Relaxed structures: WRh6Sn

One point defect at a time was put into WRh6Sn: Rh vacancy (next to 8 Rh and 4 Sn); W vacancy. The perfect cell has 32 atoms. Its lattice was held, and the atoms relaxed.

WRh6Sn (P4/mmm), relaxed in r2SCAN+SOC:
{"group": "P4/mmm", "cell": {"a": 3.873, "c": 7.78}, "sites": [["Rh", "1c", 0.5, 0.5, 0], ["Rh", "1d", 0.5, 0.5, 0.5], ["Rh", "4i", 0, 0.5, 0.2364], ["Sn", "1b", 0, 0, 0.5], ["W", "1a", 0, 0, 0]]}

A neutral Rh vacancy (next to 8 Rh and 4 Sn) in WRh6Sn (P4/mmm), 32-atom cell, relaxed in r2SCAN:
{"group": "I4/mmm", "cell": {"a": 7.744, "c": 15.567}, "sites": [["Rh", "2a", 0, 0, 0], ["Rh", "4c", 0, 0.5, 0], ["Rh", "4d", 0, 0.5, 0.25], ["Rh", "4e", 0, 0, 0.2513], ["Rh", "16n", 0, 0.2498, 0.1316], ["Rh", "16n", 0, 0.2513, 0.3678], ["Sn", "8h", 0.2441, 0.2441, 0.5], ["W", "8f", 0.25, 0.25, 0.25]]}

A neutral Rh vacancy (next to 8 Rh and 4 Sn) in WRh6Sn (P4/mmm), 32-atom cell, relaxed in PBEsol:
{"group": "I4/mmm", "cell": {"a": 7.707, "c": 15.499}, "sites": [["Rh", "2a", 0, 0, 0], ["Rh", "4c", 0, 0.5, 0], ["Rh", "4d", 0, 0.5, 0.25], ["Rh", "4e", 0, 0, 0.2512], ["Rh", "16n", 0, 0.2498, 0.1313], ["Rh", "16n", 0, 0.2512, 0.3678], ["Sn", "8h", 0.2434, 0.2434, 0.5], ["W", "8f", 0.25, 0.25, 0.25]]}

A neutral Rh vacancy (next to 8 Rh and 4 Sn) in WRh6Sn (P4/mmm), 32-atom cell, relaxed in r2SCAN+SOC:
{"group": "I4/mmm", "cell": {"a": 7.746, "c": 15.559}, "sites": [["Rh", "2a", 0, 0, 0], ["Rh", "4c", 0, 0.5, 0], ["Rh", "4d", 0, 0.5, 0.25], ["Rh", "4e", 0, 0, 0.2514], ["Rh", "16n", 0, 0.2497, 0.1316], ["Rh", "16n", 0, 0.2513, 0.3678], ["Sn", "8h", 0.2441, 0.2441, 0.5], ["W", "8f", 0.25, 0.25, 0.25]]}

A neutral W vacancy in WRh6Sn (P4/mmm), 32-atom cell, relaxed in r2SCAN:
{"group": "I4/mmm", "cell": {"a": 7.744, "c": 15.567}, "sites": [["Rh", "8f", 0.25, 0.25, 0.25], ["Rh", "8h", 0.2491, 0.2491, 0.5], ["Rh", "16n", 0, 0.2492, 0.3814], ["Rh", "16n", 0, 0.2517, 0.1184], ["Sn", "4d", 0, 0.5, 0.25], ["Sn", "4e", 0, 0, 0.2474], ["W", "2b", 0, 0, 0.5], ["W", "4c", 0, 0.5, 0]]}

A neutral W vacancy in WRh6Sn (P4/mmm), 32-atom cell, relaxed in PBEsol:
{"group": "I4/mmm", "cell": {"a": 7.707, "c": 15.499}, "sites": [["Rh", "8f", 0.25, 0.25, 0.25], ["Rh", "8h", 0.2493, 0.2493, 0.5], ["Rh", "16n", 0, 0.2494, 0.3812], ["Rh", "16n", 0, 0.2508, 0.1182], ["Sn", "4d", 0, 0.5, 0.25], ["Sn", "4e", 0, 0, 0.2477], ["W", "2b", 0, 0, 0.5], ["W", "4c", 0, 0.5, 0]]}

A neutral W vacancy in WRh6Sn (P4/mmm), 32-atom cell, relaxed in r2SCAN+SOC:
{"group": "I4/mmm", "cell": {"a": 7.746, "c": 15.559}, "sites": [["Rh", "8f", 0.25, 0.25, 0.25], ["Rh", "8h", 0.2489, 0.2489, 0.5], ["Rh", "16n", 0, 0.2492, 0.3813], ["Rh", "16n", 0, 0.2516, 0.1183], ["Sn", "4d", 0, 0.5, 0.25], ["Sn", "4e", 0, 0, 0.2475], ["W", "2b", 0, 0, 0.5], ["W", "4c", 0, 0.5, 0]]}
